Relaxed structures: YCl3

Sheets with different numbers of (001) layers were taken from layered YCl3, stacked as in the bulk. Each sheet stands free in vacuum, and its atoms and in-plane lattice relaxed.

YCl3 (C2/m), relaxed in vdW-DF-cx (SIESTA):
{"group": "C2/m", "cell": {"a": 6.819, "b": 11.79, "c": 6.413, "beta": 110.55}, "sites": [["Cl", "4i", 0.2192, 0, 0.2489], ["Cl", "8j", 0.2416, 0.1785, 0.7574], ["Y", "4g", 0, 0.1663, 0]]}

A sheet of YCl3 (C2/m), 1 layer, relaxed in vdW-DF-cx (SIESTA):
8
Lattice="6.8116 -0.013 0 -3.3946 5.9056 0 0 0 15.9899" pbc="T T F"
Cl 2.94 0.804 6.51
Cl -0.762 2.951 6.51
Cl 2.948 5.083 6.51
Y 5.111 0.973 7.995
Y -1.694 4.919 7.995
Cl 0.469 0.809 9.48
Cl 4.179 2.942 9.48
Cl 0.477 5.088 9.48

A sheet of YCl3 (C2/m), 2 layers, relaxed in vdW-DF-cx (SIESTA):
16
Lattice="6.81 -0.0091 0 -3.3904 5.9061 0 0 0 21.8718" pbc="T T F"
Cl 2.935 0.803 6.445
Cl -0.761 2.947 6.445
Cl 2.953 5.093 6.433
Y 5.109 0.972 7.927
Y -1.694 4.917 7.927
Cl 0.469 0.81 9.415
Cl 4.138 2.94 9.387
Cl 0.496 5.052 9.387
Cl 4.952 0.984 12.485
Cl 1.811 3.123 12.456
Cl -1.606 4.786 12.485
Y 3.981 2.951 13.945
Y 0.584 4.921 13.945
Cl 3.041 0.986 15.427
Cl -0.655 3.129 15.427
Cl 2.747 4.737 15.439
